LaRh4Co3O12 (Im-3)

The starting structure is that of LaRu4Cu3O12 (Im-3), with Cu replaced by Co, and Ru replaced by Rh.

VASP relaxed the atoms and the lattice in PBE+U, with PBE PAW potentials (O, Co, Rh_pv, La), a 520 eV cutoff, Gaussian smearing of 0.05 eV, U = 3.32 eV on Co d and 4×4×4 k-points along the computed cell's own vectors. r2SCAN was run once at that geometry, with no U, from the same starting spins. The spins are collinear and spin–orbit coupling is left out, so no moment has an orbital part. An atom's moment is the part within a sphere round it, so the atoms' moments needn't add up to the cell's. In a test, such moments on V to Ni lay typically 0.2 to 0.4 μB from measured ordered moments. In a test, a search of spin orders like the one below ended with antiparallel spins for three in four known antiferromagnets, and with parallel ones for seven in eight ferromagnets.

Computing times, on virtual CPUs of a shared Intel Xeon server
Method | k-points | Work | Runs | Total CPU time
PBE+U (VASP) | 4×4×4 | 1 cell of 20 atoms, relaxed | 14 | 7.9 h
r2SCAN (VASP) | 4×4×4 | 1 cell of 20 atoms, fixed geometry | 1 | 38 min
A total includes any relaxation, mostly from another method's geometry, and further runs for band edges, spin states, other properties or references, whose cells and meshes can differ.

In a metal, r2SCAN tends to overstate moments. The PBE+U formation energy is against the pure elements, each relaxed by the same method but with no U on Co. It includes the fitted corrections of Wang et al. (2021) that the Materials Project uses: −0.687 eV for each O and −1.638 eV for each Co. In a test on known compounds, such values lay typically 0.05 eV per atom from measured enthalpies, and over 0.18 in one case of ten. It doesn't show whether the crystal is stable against other compounds.

Net spin moment of the 20-atom cell: PBE+U gives 2.01 μB, r2SCAN gives 1.99 μB
Formation energy: PBE+U gives −1.574 eV/atom
Volume: PBE+U gives 10.64 Å³ per atom

In PBE+U the state given has antiparallel spins that don't cancel, and no gap or one of under 0.1 eV. Its spins started with sizes of 0.6 μB on Co. The crystal was first relaxed from a start with parallel spins, and one other pattern of signs was then tried at that geometry. That lay 3 meV per atom of Co below the first state, so it was relaxed in its turn and is the one given. The first had parallel spins, with a net moment of 6.00 μB for this cell. So small a difference leaves the true order open. The relaxation kept the symmetry of the atoms and their starting spins. Any distortions of under 0.02 Å were then averaged out.

The crystal is cubic (Im-3). Its 20-atom cell in POSCAR format:
LaRh4Co3O12
1.0
-3.7606 3.7606 3.7606
3.7606 -3.7606 3.7606
3.7606 3.7606 -3.7606
O Co Rh La
12 3 4 1
Direct
0.1689 0.3133 0.4822
0.8556 0.1689 0.6867
0.3133 0.1444 0.8311
0.6867 0.8556 0.1689
0.1444 0.8311 0.3133
0.8311 0.3133 0.1444
0.8311 0.6867 0.5178
0.3133 0.4822 0.1689
0.1689 0.6867 0.8556
0.4822 0.1689 0.3133
0.6867 0.5178 0.8311
0.5178 0.8311 0.6867
0 0.5 0.5
0.5 0.5 0
0.5 0 0.5
0.5 0.5 0.5
0.5 0 0
0 0 0.5
0 0.5 0
0 0 0

Spin moments in μB, in the same order of atoms:
PBE+U: −0.01 0.02 −0.02 −0.02 0.02 −0.01 −0.01 −0.02 −0.01 0.02 −0.02 0.02 2.08 2.10 −2.04 −0.04 −0.04 −0.04 −0.04 0.01
r2SCAN: 0.02 0.00 0.00 0.00 0.00 0.02 0.02 0.00 0.02 0.00 0.00 0.00 1.86 1.87 −1.84 0.00 0.00 0.00 0.00 0.01